Relaxed structures: Sr3CaZn2

The outermost plane of Ca on both faces of a (110) film of Sr3CaZn2 was replaced by Y, Cd or Ba. The film has 18 atoms in its cell. They relaxed, at the in-plane lattice that an earlier step gave it.

A (110) film of Sr3CaZn2, about 8 Å thick, relaxed in PBEsol:
18
Lattice="13.7693 0 0 0 5.4163 0 0 0 18.4303" pbc="T T F"
Sr 6.643 0 6.402
Sr 0.008 2.708 6.436
Sr 9.981 2.708 6.428
Ca 3.028 0 6.746
Zn 11.849 0 6.695
Zn 4.685 2.708 6.725
Zn 4.851 0 9.215
Sr 9.906 0 9.215
Sr 13.714 0 9.215
Ca 3.002 2.708 9.215
Sr 6.717 2.708 9.215
Zn 11.825 2.708 9.215
Ca 3.028 0 11.684
Zn 11.849 0 11.735
Zn 4.685 2.708 11.705
Sr 6.643 0 12.029
Sr 0.008 2.708 11.994
Sr 9.981 2.708 12.003

A (110) film of Sr3CaZn2, about 8 Å thick, relaxed in r2SCAN:
18
Lattice="13.7693 0 0 0 5.4163 0 0 0 18.4303" pbc="T T F"
Sr 6.634 0 6.309
Sr 0.027 2.708 6.347
Sr 9.989 2.708 6.349
Zn 11.867 0 6.64
Ca 3.027 0 6.685
Zn 4.66 2.708 6.653
Zn 4.832 0 9.215
Sr 9.916 0 9.215
Sr 13.709 0 9.215
Ca 3.019 2.708 9.215
Sr 6.697 2.708 9.215
Zn 11.823 2.708 9.215
Ca 3.027 0 11.745
Zn 11.867 0 11.79
Zn 4.66 2.708 11.777
Sr 6.634 0 12.121
Sr 0.027 2.708 12.084
Sr 9.989 2.708 12.081

A (110) film of Sr3CaZn2, about 8 Å thick, with Y for the outermost Ca, relaxed in PBEsol:
18
Lattice="13.7693 0 0 0 5.4163 0 0 0 18.6213" pbc="T T F"
Sr 6.542 0 6.397
Sr 0.161 2.708 6.506
Sr 10.041 2.708 6.504
Zn 11.893 0 6.802
Zn 4.461 2.708 6.751
Y 3.093 0 7.17
Zn 4.988 0 9.311
Sr 9.864 0 9.311
Sr 13.696 0 9.311
Ca 3.014 2.708 9.311
Sr 6.659 2.708 9.311
Zn 11.802 2.708 9.311
Y 3.093 0 11.451
Zn 11.893 0 11.82
Zn 4.461 2.708 11.87
Sr 0.161 2.708 12.115
Sr 10.041 2.708 12.117
Sr 6.542 0 12.225

A (110) film of Sr3CaZn2, about 8 Å thick, with Y for the outermost Ca, relaxed in r2SCAN:
18
Lattice="13.7693 0 0 0 5.4163 0 0 0 18.6213" pbc="T T F"
Sr 6.538 0 6.314
Sr 0.164 2.708 6.41
Sr 10.046 2.708 6.438
Zn 11.924 0 6.745
Zn 4.451 2.708 6.684
Y 3.093 0 7.079
Zn 4.929 0 9.311
Sr 9.879 0 9.311
Sr 13.698 0 9.311
Ca 3.043 2.708 9.311
Sr 6.647 2.708 9.311
Zn 11.778 2.708 9.311
Y 3.093 0 11.543
Zn 11.924 0 11.876
Zn 4.451 2.708 11.937
Sr 0.164 2.708 12.212
Sr 10.046 2.708 12.183
Sr 6.538 0 12.307

A (110) film of Sr3CaZn2, about 8 Å thick, with Cd for the outermost Ca, relaxed in PBEsol:
18
Lattice="13.7693 0 0 0 5.4163 0 0 0 18.6213" pbc="T T F"
Sr 6.189 0 6.462
Sr 0.463 2.708 6.476
Sr 10.166 2.708 6.527
Zn 12.046 0 6.789
Zn 4.307 2.708 6.759
Cd 2.883 0 7.309
Sr 0.084 0 9.311
Zn 4.804 0 9.311
Sr 9.975 0 9.311
Ca 2.947 2.708 9.311
Sr 6.698 2.708 9.311
Zn 12.023 2.708 9.311
Cd 2.883 0 11.312
Zn 12.046 0 11.833
Zn 4.307 2.708 11.862
Sr 0.463 2.708 12.145
Sr 10.166 2.708 12.094
Sr 6.189 0 12.16

A (110) film of Sr3CaZn2, about 8 Å thick, with Cd for the outermost Ca, relaxed in r2SCAN:
18
Lattice="13.7693 0 0 0 5.4163 0 0 0 18.6213" pbc="T T F"
Sr 6.169 0 6.382
Sr 0.517 2.708 6.369
Sr 10.166 2.708 6.452
Zn 12.079 0 6.718
Zn 4.22 2.708 6.657
Cd 2.883 0 7.253
Sr 0.088 0 9.311
Zn 4.789 0 9.311
Sr 9.983 0 9.311
Ca 2.993 2.708 9.311
Sr 6.71 2.708 9.311
Zn 12.004 2.708 9.311
Cd 2.883 0 11.369
Zn 12.079 0 11.903
Zn 4.22 2.708 11.964
Sr 6.169 0 12.239
Sr 10.166 2.708 12.169
Sr 0.517 2.708 12.253

A (110) film of Sr3CaZn2, about 8 Å thick, with Ba for the outermost Ca, relaxed in PBEsol:
18
Lattice="13.7693 0 0 0 5.4163 0 0 0 18.6213" pbc="T T F"
Ba 3.021 0 6.41
Sr 9.924 2.708 6.514
Sr 6.756 0 6.553
Sr 13.612 2.708 6.582
Zn 11.799 0 6.783
Zn 4.889 2.708 6.85
Zn 4.777 0 9.311
Sr 9.912 0 9.311
Sr 13.703 0 9.311
Ca 3.046 2.708 9.311
Sr 6.757 2.708 9.311
Zn 11.746 2.708 9.311
Zn 11.799 0 11.839
Zn 4.889 2.708 11.771
Sr 13.612 2.708 12.039
Sr 6.756 0 12.068
Sr 9.924 2.708 12.108
Ba 3.021 0 12.211

A (110) film of Sr3CaZn2, about 8 Å thick, with Ba for the outermost Ca, relaxed in r2SCAN:
18
Lattice="13.7693 0 0 0 5.4163 0 0 0 18.6213" pbc="T T F"
Ba 3.027 0 6.284
Sr 9.928 2.708 6.43
Sr 6.757 0 6.486
Sr 13.61 2.708 6.517
Zn 11.801 0 6.725
Zn 4.884 2.708 6.797
Zn 4.768 0 9.311
Sr 9.93 0 9.311
Sr 13.701 0 9.311
Ca 3.051 2.708 9.311
Sr 6.734 2.708 9.311
Zn 11.743 2.708 9.311
Zn 4.884 2.708 11.824
Zn 11.801 0 11.896
Sr 6.757 0 12.135
Sr 13.61 2.708 12.104
Sr 9.928 2.708 12.191
Ba 3.027 0 12.338
